Cs2MnFeS4 (Imm2)

The starting structure is that of CsFeS2 (Immm), with half of the Fe replaced by Mn in one ordered arrangement.

How was it computed?
Structure relaxed by PBE in the program GPAW. Relaxed separately: the machine-learned potential PET-OMat-S.

Computing times, on virtual CPUs of a shared server
Method | k-points | One run
PBE (GPAW) | 8×8×8 | 6.2 min on 8 CPUs
PET-OMat-S | n/a | under 1 s on 1 CPU
One run is the wall time to compute the 8-atom cell from scratch, at fixed geometry with those k-points, plus any analysis of its bands, orbitals and charges, which differs between methods.

The density of states is a broadened average over interpolated bands, and can be 20% or more from the value at the Fermi level itself. The orbitals' densities at the program's own Fermi level add up to more than the PBE density of states. Two such values in three are over 10% too low, and some by half. The formation energy's elemental references include antiferromagnetic fcc Mn and the S8 molecule. Bulk Cs2MnFeS4 was computed with parallel spins. At its relaxed geometry under PBE, one antiparallel start ends about 230 meV per magnetic atom lower, so the moment, gap and stability given are not the ground state's.

Where are the atoms?
The crystal is orthorhombic (Imm2). Its primitive cell in extended XYZ format, in Å:
8
Lattice="6.0753 3.6013 2.7233 -6.0753 -3.6013 2.7233 6.0753 -3.6013 -2.7233" pbc="T T T"
S 0 -1.712 2.781
S 6.075 -1.889 0.058
S 4.366 -3.601 2.692
S -4.366 -3.601 2.692
Mn 0 0 4.089
Fe 0 0 1.381
Cs 2.122 -3.601 -0.038
Cs 3.953 0 2.685

What is known of its stability?
At 0 K, PET-OMat-S finds no imaginary vibration in a supercell of 64 atoms.

What does the calculation predict?
Property | PBE | PET-OMat-S
Formation energy (eV/atom) | −0.877 | −0.891
Spin moment per atom (μB) | 0.53 | n/a
Volume per atom (Å³) | 29.79 | 29.58
Bulk modulus (GPa) | n/a | 15
Density of states at E_F (states/eV per atom) | 0.32 | n/a

It has no band gap in PBE, and the states at the Fermi level are mainly Mn d and Fe d.